Relaxed structures: Fe4Co3NiB4

In Fe4Co3NiB4, one Fe atom in 12 (site 2 of 3) was replaced by Mo or Ru. All runs used one cell of 36 atoms, in which the atoms and the lattice relaxed.

Fe4Co3NiB4 (Amm2), spin-polarized, relaxed in PBEsol:
{"group": "Amm2", "cell": {"a": 6.978, "b": 4.158, "c": 7.028}, "sites": [["B", "8f", 0.2467, 0.2464, 0.0005], ["Co", "2a", 0, 0, 0.0848], ["Co", "4c", 0.1685, 0, 0.7499], ["Fe", "2b", 0.5, 0, 0.5838], ["Fe", "2b", 0.5, 0, 0.9146], ["Fe", "4c", 0.3355, 0, 0.2503], ["Ni", "2a", 0, 0, 0.4144]]}

Mo substituting for Fe (site 2 of 3) in Fe4Co3NiB4 (Amm2), 1 in 12, spin-polarized, relaxed in PBEsol:
{"group": "Amm2", "cell": {"a": 7.04, "b": 12.565, "c": 7.022}, "sites": [["B", "8f", 0.2382, 0.0923, 0.0041], ["B", "8f", 0.246, 0.0842, 0.5006], ["B", "8f", 0.2467, 0.2495, 0.5015], ["Co", "2a", 0, 0, 0.0823], ["Co", "4c", 0.1683, 0, 0.7517], ["Co", "4d", 0, 0.1655, 0.5841], ["Co", "8f", 0.1669, 0.1666, 0.254], ["Fe", "2b", 0.5, 0, 0.5721], ["Fe", "4c", 0.3318, 0, 0.245], ["Fe", "4e", 0.5, 0.1667, 0.4144], ["Fe", "4e", 0.5, 0.1689, 0.0851], ["Fe", "8f", 0.3347, 0.1677, 0.7488], ["Mo", "2b", 0.5, 0, 0.9077], ["Ni", "2a", 0, 0, 0.4144], ["Ni", "4d", 0, 0.1687, 0.9134]]}

Mo substituting for Fe (site 2 of 3) in Fe4Co3NiB4 (Amm2), 1 in 12, spin-polarized, relaxed in r2SCAN (doubtful):
{"group": "Amm2", "cell": {"a": 7.11, "b": 12.594, "c": 7.281}, "sites": [["B", "8f", 0.2385, 0.0862, 0.002], ["B", "8f", 0.2421, 0.2493, 0.4995], ["B", "8f", 0.243, 0.0831, 0.4998], ["Co", "2a", 0, 0, 0.091], ["Co", "4c", 0.166, 0, 0.7476], ["Co", "4d", 0, 0.166, 0.5885], ["Co", "8f", 0.1681, 0.1667, 0.2508], ["Fe", "2b", 0.5, 0, 0.5764], ["Fe", "4c", 0.3291, 0, 0.2503], ["Fe", "4e", 0.5, 0.1663, 0.4162], ["Fe", "4e", 0.5, 0.1705, 0.0851], ["Fe", "8f", 0.3288, 0.1676, 0.7477], ["Mo", "2b", 0.5, 0, 0.9125], ["Ni", "2a", 0, 0, 0.4155], ["Ni", "4d", 0, 0.1671, 0.9153]]}

Mo substituting for Fe (site 2 of 3) in Fe4Co3NiB4 (Amm2), 1 in 12, spin-polarized, relaxed in HSE06 (doubtful):
{"group": "Amm2", "cell": {"a": 7.221, "b": 12.696, "c": 7.404}, "sites": [["B", "8f", 0.243, 0.2477, 0.9981], ["B", "8f", 0.2436, 0.0784, 0.5006], ["B", "8f", 0.2473, 0.0936, 0.9999], ["Co", "2a", 0, 0, 0.0882], ["Co", "4c", 0.1647, 0, 0.7518], ["Co", "4d", 0, 0.1662, 0.5876], ["Co", "8f", 0.1658, 0.1666, 0.2511], ["Fe", "2b", 0.5, 0, 0.5781], ["Fe", "4c", 0.3259, 0, 0.2484], ["Fe", "4e", 0.5, 0.1662, 0.4166], ["Fe", "4e", 0.5, 0.1718, 0.0898], ["Fe", "8f", 0.3252, 0.1678, 0.7443], ["Mo", "2b", 0.5, 0, 0.9169], ["Ni", "2a", 0, 0, 0.4163], ["Ni", "4d", 0, 0.1664, 0.9181]]}

Mo substituting for Fe (site 2 of 3) in Fe4Co3NiB4 (Amm2), 1 in 12, spin-polarized, relaxed in HISS (doubtful):
{"group": "Amm2", "cell": {"a": 7.251, "b": 12.633, "c": 7.453}, "sites": [["B", "8f", 0.2412, 0.0852, 0.5006], ["B", "8f", 0.2429, 0.2451, 0.4958], ["B", "8f", 0.2479, 0.1011, 0.9991], ["Co", "2a", 0, 0, 0.0899], ["Co", "4c", 0.1689, 0, 0.7545], ["Co", "4d", 0, 0.1666, 0.5886], ["Co", "8f", 0.1658, 0.1657, 0.2458], ["Fe", "2b", 0.5, 0, 0.5829], ["Fe", "4c", 0.3248, 0, 0.2499], ["Fe", "4e", 0.5, 0.1595, 0.4117], ["Fe", "4e", 0.5, 0.1778, 0.0882], ["Fe", "8f", 0.3293, 0.1679, 0.7465], ["Mo", "2b", 0.5, 0, 0.9302], ["Ni", "2a", 0, 0, 0.4237], ["Ni", "4d", 0, 0.1663, 0.9184]]}

Ru substituting for Fe (site 2 of 3) in Fe4Co3NiB4 (Amm2), 1 in 12, spin-polarized, relaxed in PBEsol:
{"group": "Amm2", "cell": {"a": 7.009, "b": 12.522, "c": 7.055}, "sites": [["B", "8f", 0.242, 0.0858, 0.9973], ["B", "8f", 0.2454, 0.0847, 0.5003], ["B", "8f", 0.2459, 0.249, 0.4996], ["Co", "2a", 0, 0, 0.9146], ["Co", "4c", 0.1662, 0, 0.2523], ["Co", "4d", 0, 0.1666, 0.4156], ["Co", "8f", 0.1677, 0.167, 0.7488], ["Fe", "2b", 0.5, 0, 0.4217], ["Fe", "4c", 0.3326, 0, 0.7485], ["Fe", "4e", 0.5, 0.1661, 0.5856], ["Fe", "4e", 0.5, 0.1703, 0.9142], ["Fe", "8f", 0.3346, 0.1673, 0.2508], ["Ni", "2a", 0, 0, 0.5856], ["Ni", "4d", 0, 0.1671, 0.0865], ["Ru", "2b", 0.5, 0, 0.0856]]}

Ru substituting for Fe (site 2 of 3) in Fe4Co3NiB4 (Amm2), 1 in 12, spin-polarized, relaxed in r2SCAN (doubtful):
{"group": "Amm2", "cell": {"a": 7.084, "b": 12.577, "c": 7.285}, "sites": [["B", "8f", 0.2411, 0.0831, 0.9999], ["B", "8f", 0.2413, 0.248, 0.5013], ["B", "8f", 0.2418, 0.0857, 0.5002], ["Co", "2a", 0, 0, 0.9093], ["Co", "4c", 0.1666, 0, 0.2533], ["Co", "4d", 0, 0.1667, 0.4106], ["Co", "8f", 0.1683, 0.1664, 0.7515], ["Fe", "2b", 0.5, 0, 0.4202], ["Fe", "4c", 0.3302, 0, 0.746], ["Fe", "4e", 0.5, 0.1663, 0.5835], ["Fe", "4e", 0.5, 0.171, 0.9142], ["Fe", "8f", 0.3297, 0.1677, 0.2521], ["Ni", "2a", 0, 0, 0.5844], ["Ni", "4d", 0, 0.1666, 0.0846], ["Ru", "2b", 0.5, 0, 0.0817]]}
